CsRbPb2Br6 (P4/mmm)

This crystal was modelled from CsRbPb2Cl6 (P4/mmm; itself made from CsPbCl3 by substitution) by replacing Cl by Br.

Method
The geometry is from PBEsol (GPAW, 600 eV cutoff) under symmetry constraints. Single-point runs followed with PBE+D3(BJ) (VASP). Values from the machine-learned potential PET-MAD-S 1.6 follow a separate relaxation.

Computing times, on virtual CPUs of a shared server
Method | k-points | One run
PBEsol (GPAW) | 5×5×3 | 3.8 min on 2 CPUs
PBE+D3(BJ) (VASP) | 5×5×3 | not given
PET-MAD-S 1.6 | n/a | under 1 s on 1 CPU
One run is the wall time to compute the 10-atom cell from scratch, at fixed geometry with those k-points, plus any analysis of its bands, orbitals and charges, which differs between methods.

A machine-learned potential finds that this structure, once disturbed, distorts and gains at least 33 meV per atom. Spin-orbit coupling is left out of the properties listed below, though the crystal holds Pb. The formation energy's elemental references include the Br2 molecule.

Structure
The crystal is tetragonal, P4/mmm (No. 123), with a = 5.856 Å, c = 11.731 Å. Its sites are Br 4i (0, 1/2, 0.2471), 1c (1/2, 1/2, 0), 1d (1/2, 1/2, 1/2); Rb 1a (0, 0, 0); Cs 1b (0, 0, 1/2); Pb 2h (1/2, 1/2, 0.2494). Pb has 6 Br at 2.93 to 2.94 Å.

Properties
Property | Method and value
Band gap (eV) | PBEsol gives 1.35, PBE+D3(BJ) gives 1.51
Formation energy (eV/atom) | PBEsol gives −1.382, PET-MAD-S 1.6 gives −1.564
Volume per atom (Å³) | PBEsol gives 40.23, PET-MAD-S 1.6 gives 41.61
Harmonic-mean electron mass (m_e) | PBEsol gives 0.187, PBE+D3(BJ) gives 0.200
Harmonic-mean hole mass (m_e) | PBEsol gives 0.13, PBE+D3(BJ) gives 0.14

In PBEsol the gap is direct; the valence edge is mainly Br p and Pb s; the conduction edge is mainly Pb p.

Stability
At 0 K, PET-MAD-S 1.6 finds it unstable, with imaginary vibration at the zone centre (down to 27i cm⁻¹).